Relaxed structures: Na2CdPbO4

In Na2CdPbO4, every Na atom was replaced by Li or Ag. Each began in the structure of Na2CdPbO4, and the atoms and the lattice relaxed within its symmetry.

Na2CdPbO4 (P2/m), relaxed in BEEF-vdW (VASP):
{"group": "P2/m", "cell": {"a": 5.891, "b": 3.404, "c": 5.892, "beta": 109.28}, "sites": [["Cd", "1g", 0.5, 0, 0.5], ["Na", "1a", 0, 0, 0], ["Na", "1e", 0.5, 0.5, 0], ["O", "2m", 0.2311, 0, 0.7284], ["O", "2n", 0.2368, 0.5, 0.2815], ["Pb", "1f", 0, 0.5, 0.5]]}

Na2CdPbO4 (P2/m), relaxed in WC (SIESTA):
{"group": "P2/m", "cell": {"a": 5.8, "b": 3.349, "c": 5.812, "beta": 109.24}, "sites": [["Cd", "1g", 0.5, 0, 0.5], ["Na", "1a", 0, 0, 0], ["Na", "1e", 0.5, 0.5, 0], ["O", "2m", 0.2334, 0, 0.7295], ["O", "2n", 0.2417, 0.5, 0.2804], ["Pb", "1f", 0, 0.5, 0.5]]}

Li2CdPbO4 (P2/m), relaxed in WC (SIESTA):
{"group": "P2/m", "cell": {"a": 5.399, "b": 3.256, "c": 5.685, "beta": 110.65}, "sites": [["Cd", "1g", 0.5, 0, 0.5], ["Li", "1a", 0, 0, 0], ["Li", "1f", 0, 0.5, 0.5], ["O", "2m", 0.2405, 0, 0.7556], ["O", "2n", 0.2534, 0.5, 0.2301], ["Pb", "1e", 0.5, 0.5, 0]]}

Ag2CdPbO4 (P2/m), unstable to distortion according to a learned potential, relaxed in BEEF-vdW (VASP):
{"group": "P2/m", "cell": {"a": 6.019, "b": 3.381, "c": 6.514, "beta": 114.97}, "sites": [["Ag", "1a", 0, 0, 0], ["Ag", "1e", 0.5, 0.5, 0], ["Cd", "1g", 0.5, 0, 0.5], ["O", "2m", 0.2554, 0, 0.711], ["O", "2n", 0.2144, 0.5, 0.2968], ["Pb", "1f", 0, 0.5, 0.5]]}

Ag2CdPbO4 (P2/m), unstable to distortion according to a learned potential, relaxed in WC (SIESTA):
{"group": "P2/m", "cell": {"a": 5.863, "b": 3.337, "c": 6.074, "beta": 112.56}, "sites": [["Ag", "1a", 0, 0, 0], ["Ag", "1e", 0.5, 0.5, 0], ["Cd", "1g", 0.5, 0, 0.5], ["O", "2m", 0.2531, 0, 0.7241], ["O", "2n", 0.231, 0.5, 0.2816], ["Pb", "1f", 0, 0.5, 0.5]]}

Ag2CdPbO4 (P2/m), held on the lattice of Na2CdPbO4, relaxed in r2SCAN (VASP):
{"group": "P2/m", "cell": {"a": 5.773, "b": 3.339, "c": 5.788, "beta": 109.25}, "sites": [["Ag", "1a", 0, 0, 0], ["Ag", "1f", 0, 0.5, 0.5], ["Cd", "1g", 0.5, 0, 0.5], ["O", "2m", 0.278, 0, 0.7692], ["O", "2n", 0.2887, 0.5, 0.2444], ["Pb", "1e", 0.5, 0.5, 0]]}

Ag2CdPbO4 (P2/m), held on the lattice of Na2CdPbO4, relaxed in WC (SIESTA):
{"group": "P2/m", "cell": {"a": 5.8, "b": 3.349, "c": 5.812, "beta": 109.23}, "sites": [["Ag", "1a", 0, 0, 0], ["Ag", "1e", 0.5, 0.5, 0], ["Cd", "1g", 0.5, 0, 0.5], ["O", "2m", 0.2386, 0, 0.7287], ["O", "2n", 0.2491, 0.5, 0.2787], ["Pb", "1f", 0, 0.5, 0.5]]}
